Relaxed structures: CePdGa6

Biaxial strain was applied to CePdGa6 in the (100) plane. Positive strain is tensile. Indices refer to the conventional cell of the ordered crystal (P4/mmm). The atoms and the rest of the lattice relaxed, so that the only stress is the imposed one.

CePdGa6 (P4/mmm), relaxed in r2SCAN (VASP):
{"group": "P4/mmm", "cell": {"a": 4.346, "c": 7.806}, "sites": [["Ce", "1a", 0, 0, 0], ["Ga", "2h", 0.5, 0.5, 0.1513], ["Ga", "4i", 0, 0.5, 0.3267], ["Pd", "1b", 0, 0, 0.5]]}

CePdGa6 (P4/mmm), relaxed in PBEsol (GPAW):
{"group": "P4/mmm", "cell": {"a": 4.315, "c": 7.847}, "sites": [["Ce", "1a", 0, 0, 0], ["Ga", "2h", 0.5, 0.5, 0.1499], ["Ga", "4i", 0, 0.5, 0.3266], ["Pd", "1b", 0, 0, 0.5]]}

CePdGa6 (P4/mmm), -1% biaxial strain in the (100) plane, relaxed in r2SCAN (VASP):
{"group": "Pmmm", "cell": {"a": 4.302, "b": 4.396, "c": 7.729}, "sites": [["Ce", "1a", 0, 0, 0], ["Ga", "2r", 0, 0.5, 0.3284], ["Ga", "2s", 0.5, 0, 0.3244], ["Ga", "2t", 0.5, 0.5, 0.1522], ["Pd", "1c", 0, 0, 0.5]]}

CePdGa6 (P4/mmm), -1% biaxial strain in the (100) plane, relaxed in PBEsol (GPAW):
{"group": "Pmmm", "cell": {"a": 4.271, "b": 4.364, "c": 7.769}, "sites": [["Ce", "1a", 0, 0, 0], ["Ga", "2r", 0, 0.5, 0.3285], ["Ga", "2s", 0.5, 0, 0.3241], ["Ga", "2t", 0.5, 0.5, 0.1508], ["Pd", "1c", 0, 0, 0.5]]}

CePdGa6 (P4/mmm), -2% biaxial strain in the (100) plane, relaxed in r2SCAN (VASP):
{"group": "Pmmm", "cell": {"a": 4.259, "b": 4.445, "c": 7.651}, "sites": [["Ce", "1a", 0, 0, 0], ["Ga", "2r", 0, 0.5, 0.3299], ["Ga", "2s", 0.5, 0, 0.3219], ["Ga", "2t", 0.5, 0.5, 0.1531], ["Pd", "1c", 0, 0, 0.5]]}

CePdGa6 (P4/mmm), -2% biaxial strain in the (100) plane, relaxed in PBEsol (GPAW):
{"group": "Pmmm", "cell": {"a": 4.228, "b": 4.41, "c": 7.69}, "sites": [["Ce", "1a", 0, 0, 0], ["Ga", "2r", 0, 0.5, 0.33], ["Ga", "2s", 0.5, 0, 0.3217], ["Ga", "2t", 0.5, 0.5, 0.1517], ["Pd", "1c", 0, 0, 0.5]]}

CePdGa6 (P4/mmm), -3% biaxial strain in the (100) plane, relaxed in r2SCAN (VASP):
{"group": "Pmmm", "cell": {"a": 4.215, "b": 4.489, "c": 7.573}, "sites": [["Ce", "1a", 0, 0, 0], ["Ga", "2r", 0, 0.5, 0.3309], ["Ga", "2s", 0.5, 0, 0.3197], ["Ga", "2t", 0.5, 0.5, 0.1539], ["Pd", "1c", 0, 0, 0.5]]}

CePdGa6 (P4/mmm), -3% biaxial strain in the (100) plane, relaxed in PBEsol (GPAW):
{"group": "Pmmm", "cell": {"a": 4.185, "b": 4.455, "c": 7.612}, "sites": [["Ce", "1a", 0, 0, 0], ["Ga", "2r", 0, 0.5, 0.3312], ["Ga", "2s", 0.5, 0, 0.3192], ["Ga", "2t", 0.5, 0.5, 0.1525], ["Pd", "1c", 0, 0, 0.5]]}

CePdGa6 (P4/mmm), -3% biaxial strain in the (100) plane, other dimensions held, relaxed in r2SCAN (VASP):
{"group": "Pmmm", "cell": {"a": 4.215, "b": 4.346, "c": 7.573}, "sites": [["Ce", "1a", 0, 0, 0], ["Ga", "2r", 0, 0.5, 0.3281], ["Ga", "2s", 0.5, 0, 0.322], ["Ga", "2t", 0.5, 0.5, 0.1524], ["Pd", "1c", 0, 0, 0.5]]}

CePdGa6 (P4/mmm), -3% biaxial strain in the (100) plane, other dimensions held, relaxed in PBEsol (GPAW):
{"group": "Pmmm", "cell": {"a": 4.185, "b": 4.315, "c": 7.612}, "sites": [["Ce", "1a", 0, 0, 0], ["Ga", "2r", 0, 0.5, 0.3281], ["Ga", "2s", 0.5, 0, 0.3217], ["Ga", "2t", 0.5, 0.5, 0.151], ["Pd", "1c", 0, 0, 0.5]]}
